Computed properties of CaRh3Sn2 (P6/mmm)

This crystal was modelled from BaRh3Ge2 (P6/mmm) by replacing Ba by Ca, then replacing Ge by Sn.

Structure relaxed by r2SCAN in our DFT code. Relaxed separately: the hybrid HSE06 (our DFT code), the machine-learned potential PET-MAD-S 1.6 and LDA (our DFT code).

Computing times, on virtual CPUs of a shared AMD EPYC server
Method | k-points | One run
r2SCAN (our DFT code) | 8×8×10 | 40 s on 1 CPU
r2SCAN (GPAW) | 8×8×10 | not given
LDA (our DFT code) | 8×8×10 | 22 s on 1 CPU
r2SCAN+SOC (our DFT code) | 8×8×10 | 88 s on 1 CPU
MS1 (VASP) | 8×8×10 | not given
HSE06 (our DFT code) | 7×7×8 | 90 s on 6 CPUs
PET-MAD-S 1.6 | n/a | under 1 s on 1 CPU
PBEsol+DMFT (w2dynamics) | 12×10×10 | not given
One run is the wall time to compute the 6-atom cell from scratch, at fixed geometry with those k-points, plus any analysis of its bands, orbitals and charges, which differs between methods. DMFT's k-points and times are for primitive cells, which can have fewer atoms, and one run covers its bands and all the iterations of its loop.

A machine-learned potential finds that this structure, once disturbed, distorts and gains at least 32 meV per atom. HSE06 tends to make a metal's bands too wide and its moments too large, so a GGA is often nearer to measurement. The density of states is a broadened average over interpolated bands, and can be 20% or more from the value at the Fermi level itself.

Hexagonal, P6/mmm (No. 191), with a = 5.819 Å, c = 4.035 Å
Sn 2c (1/3, 2/3, 0)
Rh 3g (0, 1/2, 1/2)
Ca 1a (0, 0, 0)

At 0 K, LDA finds it unstable, with imaginary vibration at the zone centre (down to 75i cm⁻¹).

Formation energy (eV/atom): r2SCAN gives −0.578, HSE06 gives −0.711, PET-MAD-S 1.6 gives −0.568, LDA gives −0.550
Volume per atom (Å³): r2SCAN gives 19.72, HSE06 gives 19.67, PET-MAD-S 1.6 gives 19.88, LDA gives 18.83
Bulk modulus (GPa): HSE06 gives 126, PET-MAD-S 1.6 gives 113
Density of states at E_F (states/eV per atom): r2SCAN gives 0.36, HSE06 gives 0.36, LDA gives 0.40
Shear modulus (GPa): HSE06 gives 67, PET-MAD-S 1.6 gives 63
Debye temperature from elasticity (K): HSE06 gives 350, PET-MAD-S 1.6 gives 340

It has no band gap in r2SCAN, and the states at the Fermi level are mainly Rh d. It has none in HSE06 either. With 10×10×13 k-points in place of 8×8×10, r2SCAN gives a density of states at E_F of 0.41 states/eV per atom. Dynamical mean-field theory (PBEsol+DMFT in w2dynamics; U = 4.5 eV and J = 0.67 eV on Rh d) describes the paramagnet at 600 K. Such results depend on U and J. The paramagnet is a Fermi liquid. It has a mass enhancement of 1.1 and no large unscreened d moment.